Relaxed structures: SiC

In SiC, one Si atom in 18 was replaced by Fe or In. All runs used one cell of 36 atoms, in which the atoms and the lattice relaxed.

Fe substituting for Si in SiC (P63mc), 1 in 18, spin-polarized, relaxed in r2SCAN (VASP):
{"group": "R3m", "cell": {"a": 9.242, "c": 15.214}, "sites": [["C", "3a", 0, 0, 0.1866], ["C", "3a", 0, 0, 0.514], ["C", "3a", 0, 0, 0.8471], ["C", "9b", 0.2173, 0.4346, 0.6779], ["C", "9b", 0.2219, 0.4438, 0.0146], ["C", "9b", 0.2221, 0.4442, 0.3473], ["C", "18c", 0, 0.3329, 0.1805], ["Fe", "3a", 0, 0, 0.0562], ["Si", "3a", 0, 0, 0.3886], ["Si", "3a", 0, 0, 0.7219], ["Si", "9b", 0.2218, 0.4435, 0.5546], ["Si", "9b", 0.2221, 0.4443, 0.2221], ["Si", "9b", 0.2222, 0.4443, 0.8893], ["Si", "18c", 0.0007, 0.3334, 0.0559]]}

In substituting for Si in SiC (P63mc), 1 in 18, spin-polarized, relaxed in r2SCAN (VASP):
{"group": "R3m", "cell": {"a": 9.298, "c": 15.324}, "sites": [["C", "3a", 0, 0, 0.1963], ["C", "3a", 0, 0, 0.5141], ["C", "3a", 0, 0, 0.8478], ["C", "9b", 0.2089, 0.4178, 0.6742], ["C", "9b", 0.2209, 0.4418, 0.0159], ["C", "9b", 0.222, 0.444, 0.347], ["C", "18c", 0.0017, 0.3349, 0.8463], ["In", "3a", 0, 0, 0.0577], ["Si", "3a", 0, 0, 0.3888], ["Si", "3a", 0, 0, 0.722], ["Si", "9b", 0.2202, 0.4403, 0.5536], ["Si", "9b", 0.2218, 0.4435, 0.8918], ["Si", "9b", 0.2219, 0.4439, 0.2217], ["Si", "18c", 0.0016, 0.3343, 0.3888]]}

In substituting for Si in SiC (P63mc), 1 in 18, spin-polarized, relaxed in PBE (VASP):
{"group": "R3m", "cell": {"a": 9.347, "c": 15.411}, "sites": [["C", "3a", 0, 0, 0.1963], ["C", "3a", 0, 0, 0.5141], ["C", "3a", 0, 0, 0.8477], ["C", "9b", 0.209, 0.418, 0.6741], ["C", "9b", 0.2209, 0.4417, 0.0159], ["C", "9b", 0.222, 0.4439, 0.347], ["C", "18c", 0.0018, 0.335, 0.8463], ["In", "3a", 0, 0, 0.0577], ["Si", "3a", 0, 0, 0.3888], ["Si", "3a", 0, 0, 0.7221], ["Si", "9b", 0.2202, 0.4403, 0.5537], ["Si", "9b", 0.2217, 0.4435, 0.8919], ["Si", "9b", 0.2219, 0.4439, 0.2217], ["Si", "18c", 0.0015, 0.3343, 0.3889]]}
